Relaxed structures: Mo4Se7S

In a sheet of Mo4Se7S, every Mo atom was replaced by Zr or W. Each began in the structure of Mo4Se7S, and the atoms and the in-plane lattice relaxed within its symmetry.

A sheet of Mo4Se7S, relaxed in r2SCAN (VASP):
12
Lattice="-6.6021 0 0 3.301 -5.7176 0 0 0 16.3806" pbc="T T F"
Se -3.303 -3.813 6.515
Se 0.002 -3.813 6.515
Se -1.651 -0.951 6.515
S -4.952 -0.953 6.685
Mo -1.651 -2.859 8.175
Mo -4.952 -2.839 8.179
Mo -6.585 -0.01 8.179
Mo -3.318 -0.01 8.179
Se -3.302 -3.812 9.832
Se 0.001 -3.812 9.832
Se -1.651 -0.951 9.832
Se -4.952 -0.953 9.87

A sheet of Zr4Se7S, relaxed in PBEsol (VASP):
12
Lattice="-7.2626 0 0 3.6313 -6.2896 0 0 0 16.468" pbc="T T F"
Se -3.587 -4.167 6.553
Se -0.044 -4.167 6.553
Se -1.816 -1.1 6.553
S -5.447 -1.048 6.652
Zr -5.447 -3.126 8.141
Zr -7.246 -0.01 8.141
Zr -3.648 -0.01 8.141
Zr -1.816 -3.145 8.436
Se -3.685 -4.224 9.92
Se 0.053 -4.224 9.92
Se -5.447 -1.048 9.89
Se -1.816 -0.987 9.92

A sheet of W4Se7S, relaxed in r2SCAN (VASP):
12
Lattice="-6.581 0 0 3.2905 -5.6993 0 0 0 16.3871" pbc="T T F"
Se -3.292 -3.8 6.513
Se 0.002 -3.8 6.513
Se -1.645 -0.948 6.513
S -4.936 -0.95 6.679
W -4.936 -2.83 8.181
W -1.645 -2.85 8.178
W -6.564 -0.01 8.181
W -3.308 -0.01 8.181
Se -3.292 -3.801 9.839
Se 0.002 -3.801 9.839
Se -1.645 -0.948 9.839
Se -4.936 -0.95 9.877

A sheet of Zr4Se7S, held on the lattice of Mo4Se7S, relaxed in PBEsol (VASP):
12
Lattice="-6.5026 0 0 3.2513 -5.6315 0 0 0 16.3806" pbc="T T F"
Se -3.224 -3.738 6.328
Se -0.028 -3.738 6.328
Se -1.626 -0.97 6.328
S -4.877 -0.939 6.528
Zr -4.877 -2.813 8.117
Zr -6.5 -0.001 8.117
Zr -3.254 -0.001 8.117
Zr -1.626 -2.816 8.33
Se -3.283 -3.773 10.034
Se 0.032 -3.773 10.034
Se -4.877 -0.939 10.009
Se -1.626 -0.902 10.034
